Relaxed structures: CaMg2Rh

One point defect at a time was put into CaMg2Rh: Mg vacancy; Rh vacancy. The perfect cell has 32 atoms. Its lattice was held, and the atoms relaxed.

A neutral Mg vacancy in CaMg2Rh (Cmcm), 32-atom cell, relaxed in r2SCAN:
31
Lattice="-8.5098 0 0 4.2549 0 7.9708 4.2549 10.4746 0" pbc="T T T"
Mg -4.233 3.55 0.492
Mg -0.022 3.55 0.492
Mg 2.127 8.758 0.5
Ca -4.298 0.547 1.94
Ca 0.044 0.547 1.94
Rh -2.127 2.773 1.983
Rh 2.127 2.79 1.98
Ca -2.127 5.871 1.976
Ca 2.127 5.859 2.014
Rh 0.027 8.023 2.049
Rh 4.228 8.023 2.049
Mg -4.244 3.526 3.497
Mg -0.01 3.526 3.497
Mg 2.127 8.744 3.488
Mg -2.127 8.772 3.476
Mg -2.127 1.687 4.458
Mg 2.127 1.672 4.457
Mg -0.008 6.924 4.482
Mg 4.263 6.924 4.482
Rh 2.127 7.6 5.906
Rh -4.255 2.412 5.984
Rh 0 2.412 5.984
Ca 2.127 4.647 5.963
Ca -2.127 4.697 6.004
Rh -2.127 7.692 6.012
Ca 0.033 9.868 5.971
Ca 4.222 9.868 5.971
Mg 2.127 1.67 7.475
Mg -2.127 1.792 7.461
Mg 0.11 7.033 7.536
Mg 4.145 7.033 7.536

A neutral Mg vacancy in CaMg2Rh (Cmcm), 32-atom cell, relaxed in PBEsol:
31
Lattice="-8.4638 0 0 4.2319 0 7.953 4.2319 10.3198 0" pbc="T T T"
Mg -4.213 3.522 0.482
Mg -0.019 3.522 0.482
Mg 2.116 8.654 0.497
Ca -4.281 0.546 1.931
Ca 0.049 0.546 1.931
Rh -2.116 2.732 1.971
Rh 2.116 2.753 1.977
Ca -2.116 5.796 1.974
Ca 2.116 5.782 2.007
Rh 0.024 7.906 2.042
Rh 4.208 7.906 2.042
Mg -4.22 3.497 3.491
Mg -0.012 3.497 3.491
Mg 2.116 8.644 3.487
Mg -2.116 8.667 3.476
Mg -2.116 1.637 4.436
Mg 2.116 1.625 4.443
Mg -0.009 6.798 4.467
Mg 4.241 6.798 4.467
Ca 2.116 4.567 5.95
Rh 2.116 7.497 5.896
Rh -4.23 2.38 5.968
Rh -0.002 2.38 5.968
Ca -2.116 4.614 5.995
Rh -2.116 7.58 6
Ca 0.04 9.712 5.968
Ca 4.192 9.712 5.968
Mg 2.116 1.625 7.461
Mg -2.116 1.729 7.452
Mg 0.109 6.908 7.525
Mg 4.123 6.908 7.525

A neutral Rh vacancy in CaMg2Rh (Cmcm), 32-atom cell, relaxed in r2SCAN:
{"group": "Fmm2", "cell": {"a": 8.51, "b": 15.942, "c": 20.949}, "sites": [["Ca", "4a", 0, 0, 0.4068], ["Ca", "4a", 0, 0, 0.9043], ["Ca", "8b", 0.25, 0.25, 0.0966], ["Ca", "8c", 0, 0.2487, 0.3468], ["Ca", "8d", 0.2433, 0, 0.6509], ["Mg", "8c", 0, 0.0948, 0.0461], ["Mg", "8c", 0, 0.0958, 0.5443], ["Mg", "8c", 0, 0.1543, 0.7048], ["Mg", "8c", 0, 0.159, 0.2037], ["Mg", "16e", 0.2423, 0.0966, 0.7953], ["Mg", "16e", 0.2495, 0.1551, 0.9555], ["Rh", "4a", 0, 0, 0.7592], ["Rh", "8b", 0.25, 0.25, 0.2411], ["Rh", "8c", 0, 0.2496, 0.9901], ["Rh", "8d", 0.2483, 0, 0.5096]]}

A neutral Rh vacancy in CaMg2Rh (Cmcm), 32-atom cell, relaxed in PBEsol:
{"group": "Fmm2", "cell": {"a": 8.464, "b": 15.906, "c": 20.64}, "sites": [["Ca", "4a", 0, 0, 0.1574], ["Ca", "4a", 0, 0, 0.6548], ["Ca", "8b", 0.25, 0.25, 0.3461], ["Ca", "8c", 0, 0.2487, 0.0962], ["Ca", "8d", 0.243, 0, 0.4014], ["Mg", "8c", 0, 0.0951, 0.7971], ["Mg", "8c", 0, 0.0963, 0.2954], ["Mg", "8c", 0, 0.1542, 0.4537], ["Mg", "8c", 0, 0.1583, 0.9527], ["Mg", "16e", 0.2425, 0.0968, 0.5464], ["Mg", "16e", 0.2496, 0.1547, 0.7044], ["Rh", "4a", 0, 0, 0.5091], ["Rh", "8b", 0.25, 0.25, 0.4911], ["Rh", "8c", 0, 0.2496, 0.7402], ["Rh", "8d", 0.2482, 0, 0.2597]]}
